Relaxed structures: WMo2S2Se4

A uniaxial stress strained WMo2S2Se4 along [010]. Positive strain is tensile. Indices refer to the conventional cell of the ordered crystal (Cm). The atoms and the rest of the lattice relaxed, so that the only stress is the imposed one.

WMo2S2Se4 (Cm), relaxed in rVV10 (our DFT code):
{"group": "Cm", "cell": {"a": 16.065, "b": 3.314, "c": 7.489, "beta": 112.86}, "sites": [["Mo", "2a", 0.1087, 0, 0.2174], ["Mo", "2a", 0.277, 0.5, 0.5542], ["S", "2a", 0.0021, 0.5, 0.2458], ["S", "2a", 0.1097, 0.5, 0.9769], ["Se", "2a", 0.1622, 0, 0.5883], ["Se", "2a", 0.2789, 0, 0.2953], ["Se", "2a", 0.3323, 0.5, 0.9265], ["Se", "2a", 0.4484, 0.5, 0.6326], ["W", "2a", 0.448, 0, 0.8947]]}

WMo2S2Se4 (Cm), relaxed in optB88-vdW (CP2K):
{"group": "Cm", "cell": {"a": 16.12, "b": 3.299, "c": 7.516, "beta": 113.44}, "sites": [["Mo", "2a", 0.2231, 0, 0.446], ["Mo", "2a", 0.3914, 0.5, 0.7829], ["S", "2a", 0.3913, 0, 0.022], ["S", "2a", 0.4974, 0, 0.7561], ["Se", "2a", 0.0522, 0, 0.3652], ["Se", "2a", 0.1666, 0, 0.0746], ["Se", "2a", 0.2219, 0.5, 0.7037], ["Se", "2a", 0.3371, 0.5, 0.4132], ["W", "2a", 0.0517, 0.5, 0.1047]]}

WMo2S2Se4 (Cm), -1.2% uniaxial strain along [010], relaxed in r2SCAN+D3(BJ) (our DFT code):
{"group": "Cm", "cell": {"a": 15.932, "b": 3.222, "c": 7.459, "beta": 113.37}, "sites": [["Mo", "2a", 0.2227, 0, 0.4453], ["Mo", "2a", 0.391, 0.5, 0.7821], ["S", "2a", 0.3906, 0, 0.0218], ["S", "2a", 0.4979, 0, 0.7561], ["Se", "2a", 0.0521, 0, 0.3648], ["Se", "2a", 0.1675, 0, 0.0762], ["Se", "2a", 0.2215, 0.5, 0.7024], ["Se", "2a", 0.3373, 0.5, 0.4145], ["W", "2a", 0.052, 0.5, 0.1051]]}

WMo2S2Se4 (Cm), -1.2% uniaxial strain along [010], relaxed in rVV10 (our DFT code):
{"group": "Cm", "cell": {"a": 16.081, "b": 3.274, "c": 7.524, "beta": 112.85}, "sites": [["Mo", "2a", 0.2228, 0, 0.4453], ["Mo", "2a", 0.3911, 0.5, 0.7823], ["S", "2a", 0.3901, 0, 0.0227], ["S", "2a", 0.4984, 0, 0.755], ["Se", "2a", 0.0513, 0, 0.3668], ["Se", "2a", 0.1683, 0, 0.0745], ["Se", "2a", 0.2208, 0.5, 0.7041], ["Se", "2a", 0.3382, 0.5, 0.4127], ["W", "2a", 0.0518, 0.5, 0.1049]]}

WMo2S2Se4 (Cm), -1.2% uniaxial strain along [010], relaxed in optB88-vdW (CP2K):
{"group": "Cm", "cell": {"a": 16.135, "b": 3.259, "c": 7.551, "beta": 113.42}, "sites": [["Mo", "2a", 0.2228, 0, 0.4455], ["Mo", "2a", 0.3912, 0.5, 0.7825], ["S", "2a", 0.391, 0, 0.0215], ["S", "2a", 0.4978, 0, 0.757], ["Se", "2a", 0.0519, 0, 0.3646], ["Se", "2a", 0.1672, 0, 0.0757], ["Se", "2a", 0.2216, 0.5, 0.7031], ["Se", "2a", 0.3376, 0.5, 0.4142], ["W", "2a", 0.0515, 0.5, 0.1042]]}

WMo2S2Se4 (Cm), +1.2% uniaxial strain along [010], relaxed in r2SCAN+D3(BJ) (our DFT code):
{"group": "Cm", "cell": {"a": 15.903, "b": 3.3, "c": 7.395, "beta": 113.42}, "sites": [["Mo", "2a", 0.2231, 0, 0.4461], ["Mo", "2a", 0.3914, 0.5, 0.7828], ["S", "2a", 0.3912, 0, 0.0225], ["S", "2a", 0.497, 0, 0.7546], ["Se", "2a", 0.0526, 0, 0.3658], ["Se", "2a", 0.1664, 0, 0.0744], ["Se", "2a", 0.2221, 0.5, 0.7034], ["Se", "2a", 0.3364, 0.5, 0.4127], ["W", "2a", 0.0524, 0.5, 0.1059]]}

WMo2S2Se4 (Cm), +1.2% uniaxial strain along [010], relaxed in rVV10 (our DFT code):
{"group": "Cm", "cell": {"a": 16.049, "b": 3.354, "c": 7.454, "beta": 112.87}, "sites": [["Mo", "2a", 0.2232, 0, 0.4462], ["Mo", "2a", 0.3915, 0.5, 0.783], ["S", "2a", 0.3906, 0, 0.0236], ["S", "2a", 0.4974, 0, 0.7533], ["Se", "2a", 0.0519, 0, 0.368], ["Se", "2a", 0.1672, 0, 0.0725], ["Se", "2a", 0.2214, 0.5, 0.7053], ["Se", "2a", 0.3373, 0.5, 0.4107], ["W", "2a", 0.0522, 0.5, 0.1057]]}

WMo2S2Se4 (Cm), +1.2% uniaxial strain along [010], relaxed in optB88-vdW (CP2K):
{"group": "Cm", "cell": {"a": 16.106, "b": 3.339, "c": 7.48, "beta": 113.46}, "sites": [["Mo", "2a", 0.2233, 0, 0.4464], ["Mo", "2a", 0.3916, 0.5, 0.7833], ["S", "2a", 0.3916, 0, 0.0225], ["S", "2a", 0.4968, 0, 0.7552], ["Se", "2a", 0.0525, 0, 0.3658], ["Se", "2a", 0.166, 0, 0.0735], ["Se", "2a", 0.2223, 0.5, 0.7043], ["Se", "2a", 0.3367, 0.5, 0.4122], ["W", "2a", 0.0518, 0.5, 0.1051]]}

WMo2S2Se4 (Cm), +2.4% uniaxial strain along [010], relaxed in r2SCAN+D3(BJ) (our DFT code):
{"group": "Cm", "cell": {"a": 15.89, "b": 3.339, "c": 7.361, "beta": 113.46}, "sites": [["Mo", "2a", 0.2234, 0, 0.4466], ["Mo", "2a", 0.3916, 0.5, 0.7832], ["S", "2a", 0.3915, 0, 0.023], ["S", "2a", 0.4965, 0, 0.7538], ["Se", "2a", 0.0529, 0, 0.3663], ["Se", "2a", 0.1659, 0, 0.0734], ["Se", "2a", 0.2225, 0.5, 0.7039], ["Se", "2a", 0.3359, 0.5, 0.4118], ["W", "2a", 0.0525, 0.5, 0.1063]]}

WMo2S2Se4 (Cm), +2.4% uniaxial strain along [010], relaxed in rVV10 (our DFT code):
{"group": "Cm", "cell": {"a": 16.034, "b": 3.394, "c": 7.417, "beta": 112.89}, "sites": [["Mo", "2a", 0.1083, 0, 0.2166], ["Mo", "2a", 0.2765, 0.5, 0.5533], ["S", "2a", 0.0031, 0.5, 0.2476], ["S", "2a", 0.1091, 0.5, 0.9758], ["Se", "2a", 0.1632, 0, 0.5904], ["Se", "2a", 0.2782, 0, 0.2941], ["Se", "2a", 0.3334, 0.5, 0.9286], ["Se", "2a", 0.4478, 0.5, 0.6314], ["W", "2a", 0.4477, 0, 0.8938]]}

WMo2S2Se4 (Cm), +2.4% uniaxial strain along [010], relaxed in optB88-vdW (CP2K):
{"group": "Cm", "cell": {"a": 16.093, "b": 3.378, "c": 7.442, "beta": 113.5}, "sites": [["Mo", "2a", 0.2236, 0, 0.4469], ["Mo", "2a", 0.3918, 0.5, 0.7836], ["S", "2a", 0.3919, 0, 0.0231], ["S", "2a", 0.4963, 0, 0.7542], ["Se", "2a", 0.0528, 0, 0.3666], ["Se", "2a", 0.1654, 0, 0.0724], ["Se", "2a", 0.2227, 0.5, 0.705], ["Se", "2a", 0.3361, 0.5, 0.411], ["W", "2a", 0.052, 0.5, 0.1055]]}

WMo2S2Se4 (Cm), +2.4% uniaxial strain along [010], other dimensions held, relaxed in r2SCAN+D3(BJ) (our DFT code):
{"group": "Cm", "cell": {"a": 15.917, "b": 3.339, "c": 7.427, "beta": 113.39}, "sites": [["Mo", "2a", 0.2233, 0, 0.4465], ["Mo", "2a", 0.3916, 0.5, 0.7832], ["S", "2a", 0.3912, 0, 0.0209], ["S", "2a", 0.4969, 0, 0.7561], ["Se", "2a", 0.0526, 0, 0.3636], ["Se", "2a", 0.1663, 0, 0.0759], ["Se", "2a", 0.2222, 0.5, 0.7017], ["Se", "2a", 0.3363, 0.5, 0.4145], ["W", "2a", 0.0524, 0.5, 0.1058]]}

WMo2S2Se4 (Cm), +2.4% uniaxial strain along [010], other dimensions held, relaxed in rVV10 (our DFT code):
{"group": "Cm", "cell": {"a": 16.065, "b": 3.394, "c": 7.489, "beta": 112.86}, "sites": [["Mo", "2a", 0.1084, 0, 0.2166], ["Mo", "2a", 0.2766, 0.5, 0.5534], ["S", "2a", 0.0027, 0.5, 0.2452], ["S", "2a", 0.1094, 0.5, 0.9781], ["Se", "2a", 0.1628, 0, 0.5874], ["Se", "2a", 0.2786, 0, 0.2964], ["Se", "2a", 0.333, 0.5, 0.926], ["Se", "2a", 0.4481, 0.5, 0.6343], ["W", "2a", 0.4478, 0, 0.8944]]}

WMo2S2Se4 (Cm), +2.4% uniaxial strain along [010], other dimensions held, relaxed in optB88-vdW (CP2K):
{"group": "Cm", "cell": {"a": 16.12, "b": 3.378, "c": 7.517, "beta": 113.44}, "sites": [["Mo", "2a", 0.2235, 0, 0.4468], ["Mo", "2a", 0.3918, 0.5, 0.7837], ["S", "2a", 0.3916, 0, 0.0208], ["S", "2a", 0.4968, 0, 0.7568], ["Se", "2a", 0.0524, 0, 0.3635], ["Se", "2a", 0.1659, 0, 0.0752], ["Se", "2a", 0.2223, 0.5, 0.7026], ["Se", "2a", 0.3366, 0.5, 0.4141], ["W", "2a", 0.0519, 0.5, 0.105]]}
